Relaxed structures from a DFT study of interstitial Pt in La2O3 (P-3m1)

They can include metastable forms and reference structures, such as a clean host or a free molecule. Learned potentials proposed many of the starting structures, and made any amorphous part.

A periodic cell (La24O36Pt, charge +4), relaxed in r2SCAN:
61
Lattice="7.8705 0 -6.1266 -3.9353 6.8161 -6.1266 3.9353 6.8161 6.1266" pbc="T T T"
Pt 3.917 6.821 -9.184
O 2.294 5.874 -8.28
O 5.557 5.883 -8.298
O 3.915 8.714 -8.299
La 3.93 4.405 -7.267
La 1.831 8.035 -7.276
La 6.01 8.031 -7.276
O 1.953 3.461 -6.168
O 7.802 6.782 -6.18
O 5.911 3.423 -6.147
O -0.012 6.826 -6.122
O 5.884 10.23 -6.121
O 3.932 6.834 -5.798
La 7.854 2.425 -4.95
La -1.859 5.618 -4.968
La 5.766 12.436 -4.978
La 4.004 2.17 -4.504
La 2.005 5.69 -4.518
La 5.867 5.737 -4.518
La -0.159 9.057 -4.503
La 3.894 9.06 -4.519
La 7.895 9.238 -4.511
O -0.066 4.603 -3.959
O 3.996 11.395 -3.957
O 6.21 0.943 -3.944
O 3.94 4.457 -3.934
O 7.838 4.483 -3.945
O -2.319 7.77 -3.949
O 1.864 7.994 -3.928
O 5.956 8.023 -3.922
O 7.858 11.753 -3.948
O 3.971 2.234 -2.163
O -0.024 2.367 -2.21
O 9.752 5.631 -2.18
O -0.088 9.076 -2.167
O 7.871 9.168 -2.164
O 2.04 12.466 -2.19
O 1.933 5.674 -2.121
O 5.909 5.681 -2.119
O 3.909 9.13 -2.112
La 1.904 1.139 -1.592
La 7.807 4.415 -1.607
La -0.118 4.65 -1.607
La 9.854 7.929 -1.605
La 0.009 11.406 -1.596
La 4.068 11.412 -1.625
La 3.915 4.55 -1.467
La 1.937 7.97 -1.464
La 5.896 7.963 -1.465
O 5.946 3.396 -0.062
O 3.919 6.822 0.009
O 1.948 3.347 0.058
O 7.896 6.863 0.06
O 1.879 10.258 0.067
La 1.938 5.684 1.477
La 5.897 5.674 1.473
La 3.921 9.104 1.471
O 3.923 4.521 2.127
O 1.922 7.965 2.125
O 5.906 7.973 2.129
O 3.92 6.834 5.814

A periodic cell (La24O36Pt, charge +2), relaxed in r2SCAN:
61
Lattice="7.8705 0 -6.1266 -3.9353 6.8161 -6.1266 3.9353 6.8161 6.1266" pbc="T T T"
O 3.907 9.074 -8.306
O 1.9 5.649 -8.212
O 5.844 5.588 -8.228
La 2.045 7.896 -7.7
La 3.892 4.468 -7.624
La 5.765 7.877 -7.517
O 3.855 6.859 -6.185
O 5.88 10.219 -6.163
O 5.914 3.28 -6.079
O -0.084 6.93 -5.709
La 0.065 9.608 -5.459
La 1.964 5.605 -4.714
La 5.993 5.645 -4.708
La 3.974 2.234 -4.637
La 7.852 2.255 -4.633
La -2.071 5.543 -4.62
La 7.86 9.043 -4.641
La 3.923 9.083 -4.619
La 5.888 12.449 -4.632
O 3.967 4.538 -4.069
O 5.882 7.935 -4.059
O -0.02 4.466 -4.031
O 7.888 4.495 -3.961
O 1.918 7.98 -3.965
O 5.895 1.085 -3.928
O 3.949 11.325 -3.916
O 7.794 11.296 -3.922
O -2.077 7.832 -3.842
Pt -0.073 7.678 -3.735
O 1.978 5.683 -2.298
O 5.971 5.715 -2.306
O 0.004 2.244 -2.183
O 9.881 5.663 -2.195
O 3.934 9.047 -2.198
O 7.882 9.038 -2.202
O -0.053 8.889 -2.1
O 1.993 12.479 -2.131
O 3.952 2.32 -1.932
La 3.982 4.743 -1.752
La 0.012 4.545 -1.578
La 5.929 7.939 -1.556
La -0.006 11.282 -1.584
La 1.88 1.095 -1.529
La 7.905 4.534 -1.54
La 9.848 7.929 -1.529
La 3.906 11.246 -1.521
La 2.025 7.908 -1.427
O 3.971 6.8 -0.134
O 1.902 10.176 -0.068
O 1.866 3.493 -0.021
O 6.053 3.606 -0.03
O 0.046 6.694 0.042
O 7.862 6.811 0.039
O 5.91 10.155 -0.014
O 0.01 13.575 -0.015
La 1.929 5.679 1.507
La 5.991 5.717 1.515
La 3.966 9.046 1.503
O 3.981 4.547 2.105
O 1.985 7.945 2.121
O 5.943 7.96 2.217

A periodic cell (La24O36Pt), relaxed in r2SCAN:
61
Lattice="7.8705 0 -6.1266 -3.9353 6.8161 -6.1266 3.9353 6.8161 6.1266" pbc="T T T"
Pt 3.946 6.82 -9.196
O 3.931 8.8 -8.42
O 1.775 5.571 -8.17
O 6.128 5.645 -8.144
La 1.789 7.902 -7.63
La 6.088 7.952 -7.612
La 3.964 4.54 -7.496
O 5.9 3.395 -6.115
O -0.001 6.815 -6.125
O 5.904 10.224 -6.134
O 3.978 6.764 -5.938
La 7.835 2.284 -4.762
La 3.836 2.327 -4.618
La -1.78 5.727 -4.631
La 2.022 5.718 -4.638
La 5.907 5.696 -4.627
La 3.972 9.021 -4.635
La 0.061 9.165 -4.642
La 7.92 9.175 -4.597
La 5.728 12.505 -4.636
O 5.662 1.164 -4.072
O -1.768 8.055 -4.074
O 0.087 4.522 -3.979
O 7.853 4.479 -3.953
O 1.98 7.968 -3.969
O 5.979 7.975 -3.957
O 3.861 11.295 -3.971
O 3.954 4.563 -3.937
O 7.886 11.656 -3.839
O -0.018 2.261 -2.193
O 2.008 5.719 -2.197
O 5.922 5.67 -2.204
O 9.763 5.659 -2.185
O 3.961 9.025 -2.178
O 0.079 9.162 -2.164
O 7.886 9.16 -2.186
O 1.953 12.485 -2.16
O 3.849 2.301 -2.141
La 1.914 1.107 -1.496
La 0.099 4.494 -1.51
La 7.825 4.461 -1.54
La 3.948 4.567 -1.508
La 1.99 7.942 -1.501
La 5.94 7.941 -1.515
La 9.834 7.939 -1.509
La 3.876 11.28 -1.498
La -0.042 11.433 -1.499
O 5.933 3.375 -0.129
O 7.794 6.685 -0.053
O 1.923 3.486 -0.01
O 3.937 6.82 -0.001
O 0.088 6.96 0.041
O 5.94 10.14 0.008
O 1.952 10.268 0.126
La 1.929 5.695 1.506
La 5.884 5.693 1.493
La 3.929 9.067 1.505
O 3.911 4.609 2.165
O 5.866 7.915 2.195
O 1.95 7.967 2.196
O 3.877 6.877 5.935

A periodic cell (La24O36Pt, charge +1, atomic moments summing to 1 μB), relaxed in r2SCAN:
61
Lattice="7.8705 0 -6.1266 -3.9353 6.8161 -6.1266 3.9353 6.8161 6.1266" pbc="T T T"
Pt 3.94 6.822 -9.196
O 3.901 8.824 -8.388
O 1.993 5.739 -8.282
O 6.109 5.623 -8.17
La 1.778 8.025 -7.577
La 4.032 4.489 -7.478
La 6.048 7.921 -7.503
O 2.037 3.413 -6.175
O 5.901 3.404 -6.122
O -0.003 6.818 -6.128
O 5.903 10.227 -6.128
O 4.013 6.794 -5.916
La 7.771 2.335 -4.782
La 5.76 12.53 -4.75
La -1.778 5.609 -4.677
La 3.839 2.321 -4.608
La 2.046 5.728 -4.61
La 5.911 5.721 -4.592
La -0.071 9.093 -4.588
La 3.95 9.051 -4.606
La 7.905 9.173 -4.582
O 5.694 1.192 -4.07
O 0.113 4.505 -3.985
O -1.994 7.891 -3.969
O 1.939 7.997 -3.965
O 3.936 11.34 -3.956
O 7.851 4.497 -3.948
O 3.961 4.565 -3.922
O 5.958 7.999 -3.927
O 7.908 11.632 -3.868
O -0.026 2.26 -2.209
O 9.787 5.635 -2.207
O 2.008 5.732 -2.166
O 5.921 5.683 -2.175
O -0.001 9.11 -2.176
O 7.893 9.142 -2.188
O 1.998 12.455 -2.168
O 3.822 2.317 -2.143
O 3.952 9.084 -2.148
La 7.838 4.461 -1.552
La 1.888 1.092 -1.524
La 0.097 4.5 -1.521
La 3.951 4.588 -1.491
La 9.832 7.915 -1.54
La 1.976 7.973 -1.5
La 5.939 7.955 -1.501
La -0.013 11.401 -1.523
La 4.007 11.355 -1.546
O 5.913 3.379 -0.098
O 7.826 6.685 -0.056
O 1.896 3.401 0.047
O 3.939 6.819 0
O 0.05 6.955 0.049
O 1.962 10.259 0.093
La 1.936 5.681 1.495
La 5.897 5.661 1.492
La 3.927 9.047 1.487
O 3.922 4.548 2.143
O 5.865 7.901 2.162
O 1.952 7.952 2.17
O 3.856 6.845 5.911

A periodic cell (La24O36Pt, charge +3, atomic moments summing to 1 μB), relaxed in r2SCAN:
61
Lattice="7.8705 0 -6.1266 -3.9353 6.8161 -6.1266 3.9353 6.8161 6.1266" pbc="T T T"
Pt 3.919 6.825 -9.186
O 5.608 5.896 -8.357
O 3.947 8.742 -8.334
O 2 5.69 -8.212
La 3.877 4.442 -7.351
La 1.815 7.962 -7.371
La 6.066 8.053 -7.4
O 7.809 6.788 -6.2
O 1.976 10.159 -6.188
O 2.016 3.377 -6.11
O 5.886 3.418 -6.119
O -0.015 6.824 -6.121
O 5.887 10.232 -6.12
O 3.913 6.782 -5.857
La 7.897 2.392 -4.894
La -1.847 5.687 -4.872
La 5.71 12.414 -4.846
La 3.908 9.024 -4.556
La -0.053 9.104 -4.55
La 3.984 2.204 -4.534
La 2.001 5.675 -4.544
La 5.866 5.715 -4.543
La 7.902 9.242 -4.533
O -2.032 7.957 -4.032
O 3.897 11.336 -3.968
O 6.167 0.938 -3.888
O 3.943 4.479 -3.911
O 7.834 4.482 -3.933
O -0.048 4.596 -3.945
O 1.909 7.959 -3.92
O 5.972 8.002 -3.942
O 7.827 11.725 -3.911
O 3.952 2.235 -2.173
O -0.04 2.354 -2.206
O 9.738 5.646 -2.173
O 0.006 9.13 -2.153
O 7.876 9.165 -2.183
O 1.996 12.506 -2.199
O 1.942 5.675 -2.139
O 5.92 5.672 -2.114
O 3.936 9.076 -2.132
La 1.905 1.157 -1.574
La 7.808 4.409 -1.585
La -0.084 4.629 -1.58
La 9.846 7.934 -1.571
La -0.004 11.442 -1.56
La 3.959 11.358 -1.571
La 3.914 4.535 -1.476
La 1.971 7.95 -1.473
La 5.912 7.958 -1.477
O 1.889 3.454 -0.009
O 3.918 6.823 0.006
O 7.901 6.862 0.082
O 1.928 10.307 0.07
La 1.925 5.688 1.488
La 5.868 5.7 1.479
La 3.926 9.112 1.485
O 3.904 4.571 2.141
O 1.918 7.974 2.125
O 5.895 7.974 2.148
O 3.93 6.869 5.867

A periodic cell (La24O36Pt, charge +1, atomic moments summing to 0.9 μB), relaxed in r2SCAN:
61
Lattice="7.8705 0 -6.1266 -3.9353 6.8161 -6.1266 3.9353 6.8161 6.1266" pbc="T T T"
O 1.972 5.612 -8.351
O 3.866 9.061 -8.302
O 5.836 5.604 -8.219
La 3.901 4.456 -7.672
La 1.972 7.842 -7.723
La 5.703 7.891 -7.482
O 0.012 6.796 -6.17
O 3.802 6.849 -6.181
O 5.892 3.274 -6.096
O 5.706 10.271 -6.096
O 7.912 6.572 -6.009
La 0.02 9.438 -5.396
La 3.954 2.257 -4.653
La 5.984 5.629 -4.7
La 1.969 5.668 -4.687
La 7.878 9.036 -4.727
La 5.88 12.433 -4.675
La 7.842 2.227 -4.627
La -2.006 5.593 -4.636
La 3.913 9.121 -4.602
O 5.896 7.943 -4.097
O 5.874 1.078 -3.969
O 0.016 4.514 -3.986
O 3.954 4.549 -4.041
O 7.849 11.284 -4.027
O 7.877 4.46 -3.94
O 3.909 11.369 -3.937
O -2.057 7.868 -3.801
O 1.948 7.981 -3.845
Pt -0.049 7.685 -3.472
O 5.959 5.719 -2.301
O 7.896 9.036 -2.273
O -0.01 2.261 -2.211
O 2.003 5.688 -2.213
O 9.86 5.668 -2.197
O 3.983 9.084 -2.18
O 1.935 12.469 -2.211
O 3.928 2.326 -2.018
La 3.989 4.702 -1.711
La 1.895 1.079 -1.576
La 0.012 4.562 -1.552
La 5.953 7.944 -1.564
O -0.041 8.978 -1.644
La -0.006 11.337 -1.565
La 7.876 4.522 -1.523
La 9.849 7.945 -1.548
La 3.922 11.344 -1.524
La 2.105 7.934 -1.373
O 4.01 6.799 -0.119
O 1.877 3.434 -0.008
O 5.966 3.559 -0.025
O 7.838 6.825 -0.018
O 5.962 10.198 -0.02
O 2.088 10.27 -0.004
O 0.042 13.605 -0.049
La 1.918 5.637 1.501
La 5.928 5.702 1.472
La 3.97 9.099 1.486
O 3.947 4.458 2.113
O 1.989 7.936 2.067
O 5.93 7.956 2.176

A periodic cell (La24O36Pt, charge +1, atomic moments summing to 0.9 μB), relaxed in r2SCAN:
61
Lattice="7.8705 0 -6.1266 -3.9353 6.8161 -6.1266 3.9353 6.8161 6.1266" pbc="T T T"
O 5.935 5.691 -8.36
O 1.953 5.842 -8.321
O 3.964 9.086 -8.269
La 3.881 4.733 -7.786
La 5.937 7.94 -7.648
La 2.093 7.994 -7.432
O 1.982 3.686 -6.207
O 4.02 6.844 -6.205
O 5.934 10.193 -6.152
O 7.58 0.121 -6.055
O 6.083 3.502 -6.113
O 7.808 6.835 -6.111
O 2.166 10.308 -6.031
O 0.011 6.515 -5.91
La 4.051 2.595 -5.372
La -1.904 5.563 -4.583
La 1.942 5.631 -4.596
La 5.941 5.758 -4.606
La 0.043 9.027 -4.642
La 7.866 9.129 -4.612
La 3.986 9.151 -4.558
La 5.811 12.671 -4.592
La 7.737 2.382 -4.477
O -2.011 7.943 -4.148
O 3.999 4.495 -4.001
O 2.02 7.954 -3.995
O 7.797 11.416 -3.995
O 0.006 4.403 -3.903
O 7.824 4.608 -3.858
O 5.937 7.997 -3.871
O 3.94 11.396 -3.896
O 5.561 1.433 -3.754
Pt 3.331 1.361 -3.098
O 9.91 5.616 -2.278
O 0.13 2.109 -2.244
O 1.971 5.643 -2.175
O 0.022 9.036 -2.213
O 5.871 5.704 -2.126
O 3.943 9.105 -2.089
O 1.837 12.579 -2.064
O 7.886 9.17 -1.999
La 3.94 4.553 -1.556
La 9.875 7.841 -1.639
La 0.002 4.463 -1.505
La 7.913 4.587 -1.457
La 1.986 7.912 -1.502
La 5.867 7.925 -1.474
La -0.041 11.279 -1.512
La 3.926 11.453 -1.487
O 3.905 2.151 -1.289
La 1.688 1.075 -0.872
O 8.162 6.727 -0.176
O 3.836 6.688 -0.086
O 1.634 3.472 0.096
O 1.958 10.194 0.079
O 6.08 7.899 1.425
La 1.941 5.622 1.454
La 5.875 5.563 1.525
La 3.941 9.041 1.471
O 3.933 4.452 2.123
O 1.961 7.947 2.107

A periodic cell (La24O36Pt), relaxed in r2SCAN:
61
Lattice="7.8705 0 -6.1266 -3.9353 6.8161 -6.1266 3.9353 6.8161 6.1266" pbc="T T T"
O 5.902 5.651 -8.368
O 1.821 5.743 -8.271
O 3.961 9.046 -8.07
La 3.857 4.588 -7.656
La 6.083 7.932 -7.738
La 1.803 8.027 -7.749
O 6.189 10.035 -6.303
O -0.048 7.059 -6.2
O 5.992 3.435 -6.13
O 4.001 6.56 -6.099
O 7.834 0.067 -6.043
O 2.218 3.571 -6.04
La 4.004 8.76 -5.302
O 3.905 11.323 -4.971
La 3.897 2.308 -4.695
La 0.109 9.066 -4.659
La 7.836 9.135 -4.659
La 7.894 2.288 -4.616
La 5.969 5.619 -4.614
La -2.127 5.72 -4.584
La 5.88 12.569 -4.617
La 2.133 5.624 -4.55
O -0.016 4.596 -4.232
O 5.9 1.187 -3.975
O 2.151 7.899 -4.038
O 5.831 7.898 -4.037
O -1.943 7.998 -3.954
O 4.052 4.55 -3.865
O 7.917 4.508 -3.886
O 7.746 11.433 -3.933
Pt 3.909 10.308 -3.196
O -0.048 2.326 -2.287
O 3.815 2.286 -2.301
O 0.145 9.035 -2.268
O 1.97 5.658 -2.196
O 7.867 9.133 -2.244
O 5.969 5.697 -2.109
O 9.852 5.706 -2.126
O 2.033 12.564 -2.122
La 2.019 7.913 -1.561
La 5.972 7.972 -1.573
La 1.908 1.216 -1.546
La -0.011 4.541 -1.541
La 3.964 4.525 -1.474
La 9.808 7.996 -1.538
O 3.954 9.231 -1.461
La 0.039 11.318 -1.533
La 7.913 4.594 -1.444
La 3.913 11.659 -0.9
O 5.616 3.236 -0.164
O 1.881 3.409 -0.051
O 0.029 6.772 -0.106
O 7.88 7.082 -0.119
O 3.913 6.692 0.054
O 1.724 10.375 0.11
La 3.879 9.052 1.428
La 1.972 5.666 1.498
La 5.828 5.709 1.52
O 1.949 7.936 2.108
O 5.833 7.96 2.087
O 3.931 4.539 2.166

A periodic cell (La24O36Pt), relaxed in r2SCAN:
61
Lattice="7.8705 0 -6.1266 -3.9353 6.8161 -6.1266 3.9353 6.8161 6.1266" pbc="T T T"
O 2 5.656 -8.312
O 5.943 5.722 -8.339
O 3.965 9.084 -8.284
La 4.018 4.642 -7.618
La 2.033 7.9 -7.639
La 5.939 7.964 -7.626
O 5.943 10.226 -6.165
O 6.012 3.482 -6.112
O 0.016 6.741 -6.105
O 4.002 6.783 -6.13
O 7.848 6.759 -6.139
O 1.981 10.038 -6.148
La 3.945 2.105 -4.704
La -1.931 5.692 -4.651
La 3.958 9.041 -4.664
La 0.018 9.068 -4.651
La 7.995 9.131 -4.674
La 7.898 2.289 -4.608
La 1.959 5.642 -4.645
La 5.89 5.664 -4.601
La 5.962 12.472 -4.644
O 5.985 1.113 -4.004
O 3.912 4.39 -4.049
O 0.001 4.545 -3.967
O 1.988 7.903 -4.025
O -1.955 7.964 -3.971
O 6.001 7.999 -4.021
O 4.017 11.315 -3.992
O 7.908 11.393 -3.981
O 7.812 4.534 -3.876
O 3.947 1.959 -2.294
O 1.959 5.599 -2.236
O -0.003 9.084 -2.211
O 3.956 9.1 -2.243
O 8.061 9.258 -2.175
O 0.046 2.269 -2.145
O 9.819 5.643 -2.109
O 5.868 5.659 -2.139
O 2.001 12.391 -2.143
La 3.742 4.117 -1.698
La 6.135 8.279 -1.684
La 1.937 7.934 -1.607
La 1.918 1.011 -1.5
La 7.844 4.531 -1.452
La -0.019 4.554 -1.492
La -0.021 11.326 -1.498
La 3.988 11.319 -1.492
La 9.904 7.943 -1.438
Pt 4.568 6.406 -0.707
O 2.022 3.282 -0.088
O 5.921 10.218 -0.115
O 0.058 13.604 -0.062
O 8.002 6.873 0
O 1.948 10.192 0.036
O 3.15 7.229 0.341
La 5.983 5.556 1.602
La 1.902 5.696 1.603
La 3.9 9.085 1.579
O 5.864 7.853 2.144
O 3.925 4.538 2.179
O 1.897 7.95 2.382

A periodic cell (La24O36Pt, charge +1, atomic moments summing to 0.9 μB), relaxed in r2SCAN:
61
Lattice="7.8705 0 -6.1266 -3.9353 6.8161 -6.1266 3.9353 6.8161 6.1266" pbc="T T T"
O 5.875 5.652 -8.359
O 1.766 5.729 -8.332
O 3.968 9.028 -8.092
La 6.093 7.934 -7.757
La 1.804 8.018 -7.781
La 3.819 4.58 -7.675
O 6.154 10.053 -6.304
O -0.004 7.085 -6.188
O 5.977 3.444 -6.134
O 3.956 6.541 -6.117
O 7.827 0.058 -6.038
O 2.181 3.583 -6.048
La 4 8.714 -5.355
O 3.913 11.257 -4.817
La 3.896 2.324 -4.703
La 7.824 9.137 -4.664
La 5.921 12.621 -4.68
La 7.906 2.297 -4.644
La 5.958 5.601 -4.626
La -2.139 5.718 -4.567
La 0.14 9.074 -4.646
La 2.129 5.637 -4.526
O -0.025 4.616 -4.212
O 5.815 7.894 -4.051
O 5.903 1.2 -4.005
O 2.188 7.919 -3.991
O -1.925 8.005 -3.967
O 4.045 4.55 -3.866
O 7.922 4.51 -3.891
O 7.729 11.429 -3.943
Pt 3.911 10.267 -3.147
O -0.051 2.325 -2.285
O 3.822 2.29 -2.305
O 0.159 9.043 -2.255
O 1.969 5.646 -2.175
O 7.847 9.111 -2.239
O 5.976 5.679 -2.125
O 9.862 5.704 -2.127
O 2.055 12.573 -2.128
La 5.979 7.92 -1.567
La 9.811 8.001 -1.552
La 1.914 1.232 -1.545
La -0.029 4.54 -1.532
La 3.972 4.515 -1.472
La 7.923 4.567 -1.473
La 1.976 7.861 -1.505
O 3.948 9.254 -1.493
La 0.055 11.324 -1.523
La 3.902 11.722 -0.85
O 5.676 3.245 -0.159
O 0.049 6.782 -0.129
O 7.863 7.02 -0.1
O 1.884 3.406 -0.049
O 3.936 6.705 0.042
O 1.746 10.379 0.116
La 3.873 9.081 1.433
La 1.982 5.659 1.511
La 5.82 5.762 1.508
O 1.944 7.94 2.1
O 5.83 7.983 2.092
O 3.959 4.553 2.169

A periodic cell (La48O72Pt, charge +4), relaxed in r2SCAN:
121
Lattice="-11.8058 -6.8161 0 0 -13.6322 0 -7.8705 0 12.2532" pbc="T T T"
O -11.802 -13.554 0.035
O -7.872 -13.633 0.027
O -5.839 -10.27 0.037
O -5.975 -3.444 0.037
O -9.846 -17.072 0.062
O -3.907 -13.622 0.064
O -1.99 -10.286 0.05
O -9.862 -10.204 0.062
O -7.913 -6.77 0.052
O -3.936 -6.818 0.095
O -1.906 -3.398 0.052
La -11.814 -18.008 1.232
La -9.69 -8.031 1.231
La -2.11 -1.226 1.227
La -5.924 -14.781 1.522
La -9.839 -14.744 1.52
La -7.85 -11.374 1.519
La -3.929 -11.382 1.52
La -11.793 -11.342 1.518
La -5.869 -7.951 1.517
La -1.99 -7.922 1.518
La -3.952 -4.579 1.519
La -7.897 -4.543 1.521
O -11.818 -15.932 2.196
O -7.881 -15.912 2.176
O -1.651 -12.689 2.186
O -9.84 -12.484 2.178
O -5.893 -12.503 2.178
O -7.891 -9.066 2.196
O -3.932 -9.118 2.177
O -11.801 -8.716 2.185
O -10.166 -5.862 2.186
O -5.932 -5.67 2.178
O -1.944 -5.663 2.178
O -3.905 -2.269 2.194
Pt -11.807 -6.817 3.062
O -11.815 -18.549 3.939
O -13.771 -14.779 3.948
O -9.863 -14.785 3.948
O -5.877 -14.783 3.949
O -3.919 -11.384 3.93
O -11.795 -11.333 3.93
O -7.873 -11.332 3.947
O -5.914 -7.95 3.948
O -13.448 -7.772 3.94
O -10.159 -7.761 3.939
O -7.902 -4.549 3.93
O -3.928 -4.537 3.949
La -11.82 -15.922 4.608
La -7.857 -15.872 4.608
La -13.776 -12.52 4.606
La -9.817 -12.525 4.608
La -5.94 -12.502 4.609
La -7.881 -9.069 4.606
La -3.954 -9.076 4.604
La -5.883 -5.671 4.605
La -3.91 -2.274 4.604
La -13.925 -19.235 4.894
La -11.8 -9.257 4.895
La -9.699 -5.59 4.896
O -7.872 -13.633 6.031
O -13.751 -17.062 6.064
O -9.902 -17.053 6.074
O -11.813 -13.711 6.092
O -13.768 -10.195 6.064
O -9.817 -10.162 6.071
O -5.968 -10.182 6.089
O -15.7 -6.868 6.072
O -7.903 -6.827 6.064
O -3.936 -6.817 6.099
O -5.835 -3.376 6.091
O -11.805 -6.814 6.402
La -13.785 -14.77 7.624
La -9.873 -14.79 7.603
La -15.736 -11.371 7.62
La -7.876 -11.322 7.599
La -5.898 -7.942 7.617
La -5.869 -1.154 7.599
La -15.793 -18.14 7.701
La -11.816 -11.423 7.702
La -13.734 -7.933 7.703
La -9.876 -7.928 7.703
La -11.809 -4.589 7.705
La -7.813 -4.518 7.699
O -9.822 -12.514 8.247
O -5.93 -12.505 8.246
O -7.867 -2.246 8.248
O -15.751 -15.896 8.286
O -11.839 -15.928 8.297
O -13.777 -12.51 8.288
O -11.804 -9.156 8.311
O -15.707 -9.105 8.291
O -7.874 -9.05 8.29
O -5.892 -5.677 8.284
O -13.835 -5.65 8.313
O -9.781 -5.644 8.313
O -15.777 -18.159 10.088
O -17.707 -14.757 10.092
O -13.785 -14.774 10.096
O -9.899 -14.804 10.069
O -15.733 -11.369 10.094
O -11.807 -11.398 10.087
O -7.874 -11.292 10.063
O -17.65 -7.985 10.066
O -13.749 -7.946 10.13
O -9.859 -7.935 10.131
O -11.813 -4.573 10.133
O -7.839 -4.523 10.085
La -17.75 -19.333 10.674
La -11.864 -15.934 10.683
La -9.803 -12.517 10.675
La -15.692 -9.126 10.676
La -7.864 -9.027 10.676
La -7.87 -2.227 10.675
La -15.749 -15.894 10.759
La -17.697 -12.498 10.757
La -13.781 -12.508 10.761
La -11.804 -9.126 10.778
La -13.81 -5.666 10.779
La -9.806 -5.659 10.778
O -7.873 -13.63 11.975

A periodic cell (La48O72Pt, charge +2), relaxed in r2SCAN:
121
Lattice="-11.8058 -6.8161 0 0 -13.6322 0 -7.8705 0 12.2532" pbc="T T T"
O -11.797 -13.64 0.012
O -3.949 -13.637 0.003
O -1.948 -10.221 0.021
O -11.775 -6.807 0.002
O -2.003 -3.43 0.002
O -7.912 -6.677 0.438
La -7.834 -17.646 0.654
La -9.887 -14.728 1.512
La -5.838 -14.711 1.511
La -11.829 -11.391 1.506
La -7.878 -11.377 1.515
La -3.918 -11.367 1.51
La -9.909 -8.057 1.526
La -5.867 -8.039 1.526
La -1.956 -7.968 1.522
La -3.915 -4.531 1.526
La -1.979 -1.139 1.516
La -11.822 -18.172 1.552
O -7.857 -15.893 2.086
O -11.809 -15.905 2.202
O -9.844 -12.49 2.166
O -5.905 -12.473 2.16
O -1.964 -12.499 2.164
O -11.861 -9.131 2.171
O -7.879 -9.144 2.158
O -3.909 -9.105 2.172
O -5.902 -5.677 2.216
O -1.983 -5.699 2.165
O -3.926 -2.271 2.191
O -9.904 -5.734 2.286
Pt -7.902 -5.921 2.411
O -9.803 -14.786 3.949
O -5.921 -14.771 3.942
O -3.947 -11.371 3.95
O -11.835 -18.181 3.996
O -13.76 -14.784 3.981
O -11.808 -11.387 3.951
O -7.883 -11.373 3.972
O -9.895 -8.016 3.989
O -5.874 -7.993 3.978
O -13.796 -7.948 3.958
O -3.916 -4.544 3.956
O -7.892 -4.737 4.056
La -13.807 -19.321 4.628
La -7.856 -15.973 4.552
La -11.778 -15.909 4.625
La -13.762 -12.509 4.613
La -9.841 -12.508 4.622
La -5.92 -12.496 4.622
La -11.862 -9.127 4.634
La -7.89 -9.088 4.6
La -3.914 -9.118 4.635
La -3.947 -2.277 4.618
La -5.794 -5.723 4.718
La -9.962 -5.754 4.758
O -7.847 -13.664 6.148
O -11.791 -13.641 6.119
O -13.781 -10.193 6.12
O -11.849 -6.817 6.134
O -3.927 -6.777 6.079
O -9.797 -3.431 6.104
O -5.93 -3.412 6.068
O -15.757 -20.424 6.162
O -13.798 -17.071 6.154
O -9.863 -10.261 6.166
O -5.902 -10.268 6.157
O -7.882 -6.922 6.188
La -15.755 -18.165 7.641
La -9.793 -14.763 7.622
La -13.711 -14.736 7.555
La -15.723 -11.364 7.618
La -7.885 -11.363 7.619
La -11.781 -11.348 7.633
La -13.803 -7.954 7.636
La -5.987 -7.948 7.572
La -11.818 -4.527 7.628
La -7.884 -4.54 7.624
La -5.905 -1.131 7.625
La -9.853 -7.98 7.653
O -15.74 -15.857 8.215
O -5.904 -5.663 8.244
O -11.772 -15.899 8.252
O -13.76 -12.471 8.263
O -9.836 -12.507 8.303
O -5.889 -12.491 8.341
O -15.758 -9.103 8.297
O -11.85 -9.074 8.323
O -7.901 -9.117 8.306
O -13.797 -5.67 8.331
O -9.852 -5.688 8.264
O -7.839 -2.276 8.322
O -17.762 -14.72 9.994
O -13.722 -14.712 9.976
O -9.808 -14.759 10.087
O -15.74 -11.366 10.06
O -7.885 -11.367 10.08
O -11.792 -11.345 10.09
O -17.671 -7.938 10.137
O -13.839 -7.935 10.135
O -9.866 -7.945 10.095
O -11.797 -4.536 10.051
O -7.887 -4.547 10.075
O -15.737 -18.099 10.322
La -15.737 -15.649 10.513
La -17.813 -19.328 10.712
La -11.778 -15.879 10.711
La -17.731 -12.475 10.715
La -13.748 -12.469 10.722
La -9.845 -12.494 10.747
La -15.755 -9.172 10.726
La -11.824 -9.085 10.75
La -7.899 -9.081 10.737
La -13.667 -5.696 10.693
La -9.838 -5.677 10.733
La -7.869 -2.28 10.744
O -15.74 -13.637 12.132
O -17.826 -16.914 12.242
O -13.626 -16.883 12.216
O -17.719 -10.23 12.239
O -13.776 -10.21 12.24
O -11.854 -6.787 12.229
